Relaxed structures: K3H2F

In K3H2F, every F atom was replaced by Cl or Br. Each began in the structure of K3H2F, and the atoms and the lattice relaxed within its symmetry.

K3H2F (P-3m1), relaxed in PBEsol+D3(BJ)-ATM (our DFT code):
{"group": "P-3m1", "cell": {"a": 3.807, "c": 9.343}, "sites": [["F", "1b", 0, 0, 0.5], ["H", "2d", "1/3", "2/3", 0.8288], ["K", "1a", 0, 0, 0], ["K", "2d", "1/3", "2/3", 0.3419]]}

K3H2F (P-3m1), relaxed in rSCAN (VASP):
{"group": "P-3m1", "cell": {"a": 3.893, "c": 9.535}, "sites": [["F", "1b", 0, 0, 0.5], ["H", "2d", "1/3", "2/3", 0.8272], ["K", "1a", 0, 0, 0], ["K", "2d", "1/3", "2/3", 0.3448]]}

K3H2F (P-3m1), relaxed in LDA (SIESTA):
{"group": "P-3m1", "cell": {"a": 3.785, "c": 9.291}, "sites": [["F", "1b", 0, 0, 0.5], ["H", "2d", "1/3", "2/3", 0.8272], ["K", "1a", 0, 0, 0], ["K", "2d", "1/3", "2/3", 0.345]]}

K3H2Cl (P-3m1), relaxed in PBEsol+D3(BJ)-ATM (our DFT code):
{"group": "P-3m1", "cell": {"a": 4.046, "c": 9.968}, "sites": [["Cl", "1b", 0, 0, 0.5], ["H", "2d", "1/3", "2/3", 0.8458], ["K", "1a", 0, 0, 0], ["K", "2d", "1/3", "2/3", 0.3086]]}

K3H2Br (P-3m1), relaxed in PBEsol (VASP):
{"group": "P-3m1", "cell": {"a": 4.207, "c": 10.406}, "sites": [["Br", "1b", 0, 0, 0.5], ["H", "2d", "1/3", "2/3", 0.8497], ["K", "1a", 0, 0, 0], ["K", "2d", "1/3", "2/3", 0.3012]]}

K3H2Br (P-3m1), relaxed in PBEsol+D3(BJ)-ATM (our DFT code):
{"group": "P-3m1", "cell": {"a": 4.116, "c": 10.18}, "sites": [["Br", "1b", 0, 0, 0.5], ["H", "2d", "1/3", "2/3", 0.8513], ["K", "1a", 0, 0, 0], ["K", "2d", "1/3", "2/3", 0.298]]}

K3H2Br (P-3m1), relaxed in rSCAN (VASP):
{"group": "P-3m1", "cell": {"a": 4.247, "c": 10.466}, "sites": [["Br", "1b", 0, 0, 0.5], ["H", "2d", "1/3", "2/3", 0.8495], ["K", "1a", 0, 0, 0], ["K", "2d", "1/3", "2/3", 0.3015]]}

K3H2Br (P-3m1), relaxed in LDA (SIESTA):
{"group": "P-3m1", "cell": {"a": 4.106, "c": 10.154}, "sites": [["Br", "1b", 0, 0, 0.5], ["H", "2d", "1/3", "2/3", 0.8502], ["K", "1a", 0, 0, 0], ["K", "2d", "1/3", "2/3", 0.2997]]}
